Relaxed structures: RbKCl2

In RbKCl2, every Cl atom was replaced by F or Br. Each began in the structure of RbKCl2, and the atoms and the lattice relaxed within its symmetry.

RbKCl2 (Fm-3m), relaxed in SOGGA (VASP):
{"group": "Fm-3m", "cell": {"a": 7.627}, "sites": [["Cl", "8c", 0.25, 0.25, 0.25], ["K", "4b", 0, 0, 0.5], ["Rb", "4a", 0, 0, 0]]}

RbKCl2 (Fm-3m), relaxed in LDA (GPAW):
{"group": "Fm-3m", "cell": {"a": 7.433}, "sites": [["Cl", "8c", 0.25, 0.25, 0.25], ["K", "4b", 0, 0, 0.5], ["Rb", "4a", 0, 0, 0]]}

RbKCl2 (Fm-3m), relaxed in revPBE0 (VASP):
{"group": "Fm-3m", "cell": {"a": 7.953}, "sites": [["Cl", "8c", 0.25, 0.25, 0.25], ["K", "4b", 0, 0, 0.5], ["Rb", "4a", 0, 0, 0]]}

RbKF2 (Fm-3m), relaxed in HSE06 (our DFT code):
{"group": "Fm-3m", "cell": {"a": 6.653}, "sites": [["F", "8c", 0.25, 0.25, 0.25], ["K", "4b", 0, 0, 0.5], ["Rb", "4a", 0, 0, 0]]}

RbKF2 (Fm-3m), relaxed in PBEsol (ABINIT):
{"group": "Fm-3m", "cell": {"a": 6.547}, "sites": [["F", "8c", 0.25, 0.25, 0.25], ["K", "4b", 0, 0, 0.5], ["Rb", "4a", 0, 0, 0]]}

RbKF2 (Fm-3m), relaxed in r2SCAN (our DFT code):
{"group": "Fm-3m", "cell": {"a": 6.572}, "sites": [["F", "8c", 0.25, 0.25, 0.25], ["K", "4b", 0, 0, 0.5], ["Rb", "4a", 0, 0, 0]]}

RbKF2 (Fm-3m), relaxed in SOGGA (VASP):
{"group": "Fm-3m", "cell": {"a": 6.549}, "sites": [["F", "8c", 0.25, 0.25, 0.25], ["K", "4b", 0, 0, 0.5], ["Rb", "4a", 0, 0, 0]]}

RbKF2 (Fm-3m), relaxed in LDA (GPAW):
{"group": "Fm-3m", "cell": {"a": 6.369}, "sites": [["F", "8c", 0.25, 0.25, 0.25], ["K", "4b", 0, 0, 0.5], ["Rb", "4a", 0, 0, 0]]}

RbKF2 (Fm-3m), relaxed in revPBE0 (VASP):
{"group": "Fm-3m", "cell": {"a": 6.78}, "sites": [["F", "8c", 0.25, 0.25, 0.25], ["K", "4b", 0, 0, 0.5], ["Rb", "4a", 0, 0, 0]]}

RbKBr2 (Fm-3m), relaxed in HSE06 (our DFT code):
{"group": "Fm-3m", "cell": {"a": 8.186}, "sites": [["Br", "8c", 0.25, 0.25, 0.25], ["K", "4b", 0, 0, 0.5], ["Rb", "4a", 0, 0, 0]]}

RbKBr2 (Fm-3m), relaxed in PBEsol (ABINIT):
{"group": "Fm-3m", "cell": {"a": 8.016}, "sites": [["Br", "8c", 0.25, 0.25, 0.25], ["K", "4b", 0, 0, 0.5], ["Rb", "4a", 0, 0, 0]]}

RbKBr2 (Fm-3m), relaxed in SOGGA (VASP):
{"group": "Fm-3m", "cell": {"a": 8.002}, "sites": [["Br", "8c", 0.25, 0.25, 0.25], ["K", "4b", 0, 0, 0.5], ["Rb", "4a", 0, 0, 0]]}

RbKBr2 (Fm-3m), relaxed in LDA (GPAW):
{"group": "Fm-3m", "cell": {"a": 7.81}, "sites": [["Br", "8c", 0.25, 0.25, 0.25], ["K", "4b", 0, 0, 0.5], ["Rb", "4a", 0, 0, 0]]}

RbKBr2 (Fm-3m), relaxed in revPBE0 (VASP):
{"group": "Fm-3m", "cell": {"a": 8.357}, "sites": [["Br", "8c", 0.25, 0.25, 0.25], ["K", "4b", 0, 0, 0.5], ["Rb", "4a", 0, 0, 0]]}

RbKBr2 (Fm-3m), held on the lattice of RbKCl2, relaxed in HSE06 (our DFT code):
{"group": "Fm-3m", "cell": {"a": 7.792}, "sites": [["Br", "8c", 0.25, 0.25, 0.25], ["K", "4b", 0, 0, 0.5], ["Rb", "4a", 0, 0, 0]]}

RbKBr2 (Fm-3m), held on the lattice of RbKCl2, relaxed in PBEsol (ABINIT):
{"group": "Fm-3m", "cell": {"a": 7.638}, "sites": [["Br", "8c", 0.25, 0.25, 0.25], ["K", "4b", 0, 0, 0.5], ["Rb", "4a", 0, 0, 0]]}

RbKBr2 (Fm-3m), held on the lattice of RbKCl2, relaxed in r2SCAN (our DFT code):
{"group": "Fm-3m", "cell": {"a": 7.718}, "sites": [["Br", "8c", 0.25, 0.25, 0.25], ["K", "4b", 0, 0, 0.5], ["Rb", "4a", 0, 0, 0]]}

RbKBr2 (Fm-3m), held on the lattice of RbKCl2, relaxed in SOGGA (VASP):
{"group": "Fm-3m", "cell": {"a": 7.627}, "sites": [["Br", "8c", 0.25, 0.25, 0.25], ["K", "4b", 0, 0, 0.5], ["Rb", "4a", 0, 0, 0]]}

RbKBr2 (Fm-3m), held on the lattice of RbKCl2, relaxed in LDA (GPAW):
{"group": "Fm-3m", "cell": {"a": 7.433}, "sites": [["Br", "8c", 0.25, 0.25, 0.25], ["K", "4b", 0, 0, 0.5], ["Rb", "4a", 0, 0, 0]]}

RbKBr2 (Fm-3m), held on the lattice of RbKCl2, relaxed in revPBE0 (VASP):
{"group": "Fm-3m", "cell": {"a": 7.954}, "sites": [["Br", "8c", 0.25, 0.25, 0.25], ["K", "4b", 0, 0, 0.5], ["Rb", "4a", 0, 0, 0]]}
